Relaxed structures: Hf6C3N2O

One point defect at a time was put into Hf6C3N2O: N-on-C antisite (site 1 of 2); C vacancy (site 2 of 2). The perfect cell has 36 atoms. Its lattice was held, and the atoms relaxed.

A neutral N-on-C antisite (site 1 of 2) in Hf6C3N2O (P-1), 36-atom cell, relaxed in r2SCAN:
{"group": "P-1", "cell": {"a": 7.265, "b": 7.268, "c": 9.178, "alpha": 89.78, "beta": 71.36, "gamma": 72.38}, "sites": [["C", "2i", 0.1107, 0.6702, 0.2223], ["C", "2i", 0.2224, 0.3309, 0.444], ["C", "2i", 0.332, 0.0001, 0.6673], ["C", "2i", 0.4428, 0.6705, 0.8898], ["Hf", "2i", 0.0098, 0.0041, 0.7545], ["Hf", "2i", 0.1127, 0.6563, 0.4701], ["Hf", "2i", 0.1153, 0.6618, 0.9729], ["Hf", "2i", 0.2198, 0.3352, 0.6937], ["Hf", "2i", 0.2217, 0.3439, 0.1963], ["Hf", "2i", 0.3256, 0.9962, 0.9102], ["Hf", "2i", 0.3429, 0.0036, 0.4218], ["Hf", "2i", 0.4463, 0.6561, 0.137], ["Hf", "2i", 0.4464, 0.6652, 0.6396], ["N", "1a", 0, 0, 0], ["N", "2i", 0.1062, 0.6734, 0.7228], ["N", "2i", 0.2243, 0.3281, 0.9454], ["N", "2i", 0.4409, 0.6716, 0.3885], ["O", "1b", 0, 0, 0.5], ["O", "2i", 0.3373, 0.9996, 0.1649]]}

A neutral N-on-C antisite (site 1 of 2) in Hf6C3N2O (P-1), 36-atom cell, relaxed in PBEsol:
{"group": "P-1", "cell": {"a": 7.219, "b": 7.223, "c": 9.123, "alpha": 89.86, "beta": 71.41, "gamma": 72.46}, "sites": [["C", "2i", 0.111, 0.6697, 0.2223], ["C", "2i", 0.2223, 0.3312, 0.444], ["C", "2i", 0.332, 0.0001, 0.6673], ["C", "2i", 0.4431, 0.6699, 0.8897], ["Hf", "2i", 0.0086, 0.0034, 0.7544], ["Hf", "2i", 0.1127, 0.6574, 0.4706], ["Hf", "2i", 0.1143, 0.6625, 0.9727], ["Hf", "2i", 0.2203, 0.3352, 0.694], ["Hf", "2i", 0.2215, 0.3428, 0.196], ["Hf", "2i", 0.3256, 0.997, 0.9111], ["Hf", "2i", 0.3421, 0.003, 0.4212], ["Hf", "2i", 0.4457, 0.6653, 0.6393], ["Hf", "2i", 0.4464, 0.6572, 0.1374], ["N", "1a", 0, 0, 0], ["N", "2i", 0.1068, 0.6723, 0.7227], ["N", "2i", 0.2241, 0.3291, 0.9453], ["N", "2i", 0.4414, 0.6708, 0.3885], ["O", "1b", 0, 0, 0.5], ["O", "2i", 0.3376, 0.9996, 0.1651]]}

A neutral C vacancy (site 2 of 2) in Hf6C3N2O (P-1), 36-atom cell, relaxed in r2SCAN:
35
Lattice="-1.508 3.2384 6.3258 7.0856 -1.6192 -0.0088 1.508 6.4769 -6.3258" pbc="T T T"
C 3.351 4.857 -4.213
Hf 5.52 4.873 -3.679
O 0.753 6.475 -3.162
Hf 3.062 3.237 -2.644
Hf 3.064 6.49 -2.638
C 5.249 3.214 -2.132
C 5.243 6.498 -2.104
Hf 0.434 1.621 -1.486
Hf 7.415 3.224 -1.503
Hf 7.418 6.486 -1.495
N 2.588 1.619 -1.079
N 2.582 4.863 -1.091
N 2.577 8.086 -1.076
Hf 4.85 4.848 -0.562
Hf 4.816 1.67 -0.49
Hf 4.821 8.043 -0.477
C 7.071 1.614 -0.024
C 7.077 4.855 -0.015
Hf 2.23 0.005 0.539
Hf 2.227 3.237 0.542
Hf 2.224 6.473 0.528
N 4.496 0.002 1.091
N 4.5 3.231 1.065
N 4.487 6.485 1.068
Hf -0.32 1.619 1.485
Hf -0.318 4.855 1.496
Hf -0.321 8.098 1.501
C 1.853 1.62 2.12
C 1.852 4.861 2.111
Hf 4.044 1.576 2.59
Hf 4.044 4.903 2.56
O -0.731 3.242 3.169
O -0.749 6.475 3.156
Hf 1.488 3.228 3.673
C 5.565 1.625 6.309

A neutral C vacancy (site 2 of 2) in Hf6C3N2O (P-1), 36-atom cell, relaxed in PBEsol:
35
Lattice="-1.4933 3.2206 6.2857 7.0413 -1.6103 -0.0028 1.4933 6.4412 -6.2857" pbc="T T T"
C 3.327 4.831 -4.184
Hf 5.489 4.844 -3.654
O 0.746 6.443 -3.142
Hf 3.031 3.22 -2.622
Hf 3.034 6.453 -2.615
C 5.212 3.195 -2.114
C 5.206 6.464 -2.088
Hf 0.438 1.613 -1.482
Hf 7.375 3.209 -1.496
Hf 7.377 6.448 -1.487
N 2.58 1.607 -1.065
N 2.569 4.835 -1.078
N 2.571 8.046 -1.066
Hf 4.818 4.823 -0.551
Hf 4.787 1.665 -0.481
Hf 4.792 7.995 -0.462
C 7.028 1.605 -0.017
C 7.034 4.829 -0.009
Hf 2.218 0.002 0.535
Hf 2.217 3.221 0.536
Hf 2.212 6.439 0.523
N 4.464 0.003 1.078
N 4.467 3.213 1.062
N 4.456 6.449 1.062
Hf -0.326 1.61 1.484
Hf -0.323 4.831 1.493
Hf -0.324 8.05 1.501
C 1.848 1.613 2.109
C 1.845 4.831 2.101
Hf 4.028 4.882 2.541
Hf 4.031 1.56 2.572
O -0.728 3.231 3.15
O 6.293 4.822 3.137
Hf 1.461 3.211 3.649
C 5.537 1.616 6.276
